Relaxed structures: LiBr

Shear strain was applied to LiBr between [001] and [110]. The strain is the decrease of the right angle between them, in hundredths of a radian. Only the atoms relaxed in the strained cells.

LiBr (Fm-3m), +1.8% shear strain between [001] and [110], relaxed in PBE:
{"group": "C2/m", "cell": {"a": 6.692, "b": 3.897, "c": 3.897, "beta": 124.58}, "sites": [["Br", "2d", 0, 0.5, 0.5], ["Li", "2a", 0, 0, 0]]}

LiBr (Fm-3m), +3.6% shear strain between [001] and [110], relaxed in PBE:
{"group": "C2/m", "cell": {"a": 6.635, "b": 3.897, "c": 3.897, "beta": 123.88}, "sites": [["Br", "2d", 0, 0.5, 0.5], ["Li", "2a", 0, 0, 0]]}

LiBr (Fm-3m), +5.4% shear strain between [001] and [110], relaxed in PBE:
{"group": "C2/m", "cell": {"a": 6.578, "b": 3.897, "c": 3.898, "beta": 123.19}, "sites": [["Br", "2d", 0, 0.5, 0.5], ["Li", "2a", 0, 0, 0]]}
